Triclinic KSeO4F from first principles

KSeO4F was derived from RbSO4F (P-1) by replacing S by Se, then replacing Rb by K.

Structure relaxed by PBEsol in the program VASP. Also run on that structure: the hybrid HSE06 (VASP) and TASK (VASP). Relaxed separately: the machine-learned potential SevenNet-l3i5.

Computing times, on virtual CPUs of a shared Intel Xeon server
Method | k-points | One run
PBEsol (VASP) | 5×5×4 | 3 min on 4 CPUs
TASK (VASP) | 5×5×4 | 29 min on 4 CPUs
r2SCAN (VASP) | 5×5×4 | 6.7 min on 4 CPUs
r2SCAN0 (VASP) | 3×3×2 | 2.5 min on 16 CPUs
HSE06 (VASP) | 3×3×2 | 2.7 min on 16 CPUs
HSE06+BSE (VASP) | 5×4×4 | 39 min on 16 CPUs
SevenNet-l3i5 | n/a | under 1 s on 1 CPU
One run is the wall time to compute the 14-atom cell from scratch, at fixed geometry with those k-points, plus any analysis of its bands, orbitals and charges, which differs between methods. The time of a method with +BSE in its name includes its semilocal bands and screening, but not the run whose gap it borrows.

TASK is a meta-GGA for band gaps, whose exchange depends strongly on the kinetic energy density, with LDA correlation.

Band gap (eV): PBEsol gives 2.93, HSE06 gives 5.26, TASK gives 4.06
Formation energy (eV/atom): PBEsol gives −0.908, SevenNet-l3i5 gives −0.860
Volume per atom (Å³): PBEsol gives 16.17, SevenNet-l3i5 gives 16.84
Bulk modulus (GPa): SevenNet-l3i5 gives 14
Harmonic-mean electron mass (m_e): PBEsol gives 2.572

In PBEsol the gap is nearly direct; the valence edge is mainly O p; the conduction edge is mainly O p and F p. Excitons were added by the Bethe-Salpeter equation (HSE06+BSE, in VASP), on PBEsol bands moved rigidly to the gap of HSE06. In tests, such excitons' binding energies lay up to 35% above those of published calculations. The ions are held still. In a polar crystal their screening weakens the real binding, at times severalfold if it is well under 1 eV. HSE06's gap is often 1 to 3 eV too narrow in a wide-gap crystal, and about 1 eV in a thin film, which puts the excitons too low by as much, and an index up to 15% too high. In HSE06+BSE, the lowest direct exciton's binding energy is 4.40 eV and the lowest bright exciton's energy is 3.39 eV. The binding energy counts from the smallest direct gap, and that exciton is dark or weak.

At 0 K, SevenNet-l3i5 finds no imaginary vibration in a supercell of 56 atoms.

{"space_group": "P-1 (No. 2)", "abc_angstrom": [5.449, 5.954, 7.524], "angles": [100.72, 107.4, 94.66], "sites": [["O", "2i", 0.1981, 0.1259, 0.9116], ["O", "2i", 0.2422, 0.3692, 0.6405], ["O", "2i", 0.3161, 0.647, 0.0687], ["O", "2i", 0.5181, 0.0261, 0.3208], ["F", "2i", 0.762, 0.1619, 0.4503], ["Se", "2i", 0.3849, 0.2349, 0.8057], ["K", "2i", 0.0928, 0.3183, 0.2398]]}

K has 1 F at 2.93 and 7 O at 2.75 to 3.00 Å; Se has 4 O at 1.63 to 1.87 Å.